Relaxed structures: SnSe

In SnSe at 2 GPa, every Sn atom was replaced by Mg or Pb. Each began in the structure of SnSe, and the atoms and the lattice relaxed at 2 GPa within its symmetry.

SnSe (Fm-3m), at 2 GPa, relaxed in r2SCAN (VASP):
{"group": "Fm-3m", "cell": {"a": 5.947}, "sites": [["Se", "4b", 0, 0, 0.5], ["Sn", "4a", 0, 0, 0]]}

SnSe (Fm-3m), at 2 GPa, relaxed in PBEsol (VASP):
{"group": "Fm-3m", "cell": {"a": 5.882}, "sites": [["Se", "4b", 0, 0, 0.5], ["Sn", "4a", 0, 0, 0]]}

SnSe (Fm-3m), at 2 GPa, relaxed in WC (ABINIT):
{"group": "Fm-3m", "cell": {"a": 5.887}, "sites": [["Se", "4b", 0, 0, 0.5], ["Sn", "4a", 0, 0, 0]]}

SnSe (Fm-3m), at 2 GPa, relaxed in TPSS (VASP):
{"group": "Fm-3m", "cell": {"a": 5.955}, "sites": [["Se", "4b", 0, 0, 0.5], ["Sn", "4a", 0, 0, 0]]}

SnSe (Fm-3m), at 2 GPa, relaxed in B3PW91 (VASP):
{"group": "Fm-3m", "cell": {"a": 5.952}, "sites": [["Se", "4b", 0, 0, 0.5], ["Sn", "4a", 0, 0, 0]]}

SnSe (Fm-3m), at 2 GPa, relaxed in HSE06 (VASP):
{"group": "Fm-3m", "cell": {"a": 5.93}, "sites": [["Se", "4b", 0, 0, 0.5], ["Sn", "4a", 0, 0, 0]]}

MgSe (Fm-3m), at 2 GPa, relaxed in r2SCAN (VASP):
{"group": "Fm-3m", "cell": {"a": 5.413}, "sites": [["Mg", "4a", 0, 0, 0], ["Se", "4b", 0, 0, 0.5]]}

MgSe (Fm-3m), at 2 GPa, relaxed in PBEsol (VASP):
{"group": "Fm-3m", "cell": {"a": 5.396}, "sites": [["Mg", "4a", 0, 0, 0], ["Se", "4b", 0, 0, 0.5]]}

MgSe (Fm-3m), at 2 GPa, relaxed in WC (ABINIT):
{"group": "Fm-3m", "cell": {"a": 5.405}, "sites": [["Mg", "4a", 0, 0, 0], ["Se", "4b", 0, 0, 0.5]]}

MgSe (Fm-3m), at 2 GPa, relaxed in TPSS (VASP):
{"group": "Fm-3m", "cell": {"a": 5.44}, "sites": [["Mg", "4a", 0, 0, 0], ["Se", "4b", 0, 0, 0.5]]}

MgSe (Fm-3m), at 2 GPa, relaxed in B3PW91 (VASP):
{"group": "Fm-3m", "cell": {"a": 5.421}, "sites": [["Mg", "4a", 0, 0, 0], ["Se", "4b", 0, 0, 0.5]]}

MgSe (Fm-3m), at 2 GPa, relaxed in HSE06 (VASP):
{"group": "Fm-3m", "cell": {"a": 5.405}, "sites": [["Mg", "4a", 0, 0, 0], ["Se", "4b", 0, 0, 0.5]]}

PbSe (Fm-3m), at 2 GPa, relaxed in r2SCAN (VASP):
{"group": "Fm-3m", "cell": {"a": 6.106}, "sites": [["Pb", "4a", 0, 0, 0], ["Se", "4b", 0, 0, 0.5]]}

PbSe (Fm-3m), at 2 GPa, relaxed in WC (ABINIT):
{"group": "Fm-3m", "cell": {"a": 6.034}, "sites": [["Pb", "4a", 0, 0, 0], ["Se", "4b", 0, 0, 0.5]]}

PbSe (Fm-3m), at 2 GPa, relaxed in TPSS (VASP):
{"group": "Fm-3m", "cell": {"a": 6.105}, "sites": [["Pb", "4a", 0, 0, 0], ["Se", "4b", 0, 0, 0.5]]}

PbSe (Fm-3m), at 2 GPa, relaxed in B3PW91 (VASP):
{"group": "Fm-3m", "cell": {"a": 6.113}, "sites": [["Pb", "4a", 0, 0, 0], ["Se", "4b", 0, 0, 0.5]]}
